Orthorhombic ZrSnHf2Si4O16 from first principles

This crystal was built from SnGeSi2O8 (Cmmm; itself made from SiO2 by substitution) by replacing Ge by Hf, then replacing 50% of the Sn by Zr in an ordered pattern.

Method
GPAW relaxed the cell in PBE, with GPAW's PBE PAW data sets, plane waves to 800 eV, Gaussian smearing of 0.02 eV. That geometry also served for the hybrid HSEsol (our DFT code). A copy was also relaxed with the machine-learned potential SevenNet-l3i5.

Computing times, on virtual CPUs of a shared Intel Xeon (Granite Rapids) server
Method | k-points | One run
PBE (GPAW) | 4×4×4 | not given
r2SCAN (our DFT code) | 4×4×4 | 89 s on 1 CPU
HSEsol (our DFT code) | 2×2×2 | 3 min on 1 CPU
SevenNet-l3i5 | n/a | 2.3 s on 1 CPU
One run is the wall time to compute the 24-atom cell from scratch, at fixed geometry with those k-points, plus any analysis of its bands, orbitals and charges, which differs between methods.

Structure
{"space_group": "Immm (No. 71)", "abc_angstrom": [6.402, 6.572, 11.911], "angles": [90, 90, 90], "sites": [["O", "8l", 0, 0.322, 0.251], ["O", "8m", 0.2208, 0, 0.3745], ["O", "8m", 0.2214, 0, 0.1249], ["O", "4g", 0, 0.3216, 0], ["O", "4h", 0.5, 0.178, 0], ["Si", "4j", 0, 0.5, 0.1271], ["Si", "4j", 0.5, 0, 0.1229], ["Hf", "4i", 0, 0, 0.2487], ["Zr", "2c", 0, 0, 0.5], ["Sn", "2a", 0, 0, 0]]}

Stability
At 0 K, r2SCAN in our DFT code finds no imaginary vibration at the zone centre.

Properties
Property | Method and value
Band gap (eV) | PBE gives 2.14, HSEsol gives 3.75
Formation energy (eV/atom) | PBE gives −2.595, SevenNet-l3i5 gives −2.651
Volume per atom (Å³) | PBE gives 10.44, SevenNet-l3i5 gives 10.39
Bulk modulus (GPa) | SevenNet-l3i5 gives 240
Harmonic-mean electron mass (m_e) | PBE gives 0.620

In PBE the gap is direct in this ordered cell; the valence edge is mainly O p; the conduction edge is mainly Zr d, Hf d and Si s. r2SCAN in our DFT code disagrees on the harmonic-mean electron mass, giving 0.786 m_e.